Relaxed structures: PdNiSi

Films of PdNiSi with (11-20) faces were cut to different thicknesses. Each has the bulk's composition, and bare surfaces. Indices refer to the conventional cell of the ordered crystal (P3m1). The in-plane lattice was held at the bulk's, and all atoms relaxed.

PdNiSi (P3m1), relaxed in PBEsol (VASP):
{"group": "P3m1", "cell": {"a": 3.951, "c": 5.59}, "sites": [["Ni", "1b", "1/3", "2/3", 0.993], ["Ni", "1c", "2/3", "1/3", 0.2234], ["Pd", "1a", 0, 0, 0.7323], ["Pd", "1b", "1/3", "2/3", 0.466], ["Si", "1a", 0, 0, 0.2609], ["Si", "1c", "2/3", "1/3", 0.8244]]}

The (11-20) surface of PdNiSi (P3m1), 4.0 Å film, relaxed in PBEsol (VASP):
12
Lattice="5.5907 0 0 0 6.8432 0 0 0 14.978" pbc="T T F"
Pd 1.093 3.566 6.075
Ni 4.588 5.532 6.313
Ni 5.551 1.082 6.623
Si 4.354 3.198 6.699
Si 1.186 5.958 6.749
Pd 2.796 1.194 6.98
Pd 2.796 4.615 7.998
Si 1.186 2.536 8.229
Si 4.354 6.62 8.279
Ni 5.551 4.503 8.355
Ni 4.588 2.11 8.665
Pd 1.093 0.145 8.903

The (11-20) surface of PdNiSi (P3m1), 5.9 Å film, relaxed in PBEsol (VASP):
18
Lattice="5.5907 0 0 0 6.8432 0 0 0 16.9559" pbc="T T F"
Pd 2.865 0.974 6.254
Pd 1.181 3.626 6.427
Si 1.107 6.063 6.352
Ni 4.483 5.585 6.494
Si 4.399 3.245 6.777
Ni 5.506 1.17 7.033
Ni 3.585 1.984 8.478
Si 1.305 2.417 8.478
Pd 2.999 4.431 8.478
Ni 0.111 4.782 8.478
Si 4.25 6.661 8.478
Pd 1.781 6.832 8.478
Ni 5.506 1.17 9.923
Si 4.399 3.245 10.179
Pd 1.181 3.626 10.529
Ni 4.483 5.585 10.462
Si 1.107 6.063 10.604
Pd 2.865 0.974 10.702

The (11-20) surface of PdNiSi (P3m1), 7.9 Å film, relaxed in PBEsol (VASP):
24
Lattice="5.5907 0 0 0 6.8432 0 0 0 18.9339" pbc="T T F"
Pd 1.082 3.585 6.191
Ni 4.658 5.519 6.409
Si 1.27 5.95 6.547
Si 4.351 3.197 6.578
Pd 2.757 1.317 6.668
Ni 5.506 1.043 6.766
Pd 2.921 4.513 8.051
Si 1.003 2.342 8.243
Si 4.118 6.764 8.253
Ni 0.029 4.581 8.483
Pd 1.597 0.016 8.741
Ni 4.252 2.232 8.711
Pd 1.597 3.438 10.193
Ni 4.252 5.654 10.223
Ni 0.029 1.159 10.451
Si 4.118 3.343 10.681
Si 1.003 5.763 10.691
Pd 2.921 1.091 10.883
Ni 5.506 4.464 12.167
Pd 2.757 4.739 12.266
Si 1.27 2.529 12.387
Si 4.351 6.618 12.356
Ni 4.658 2.098 12.525
Pd 1.082 0.164 12.743
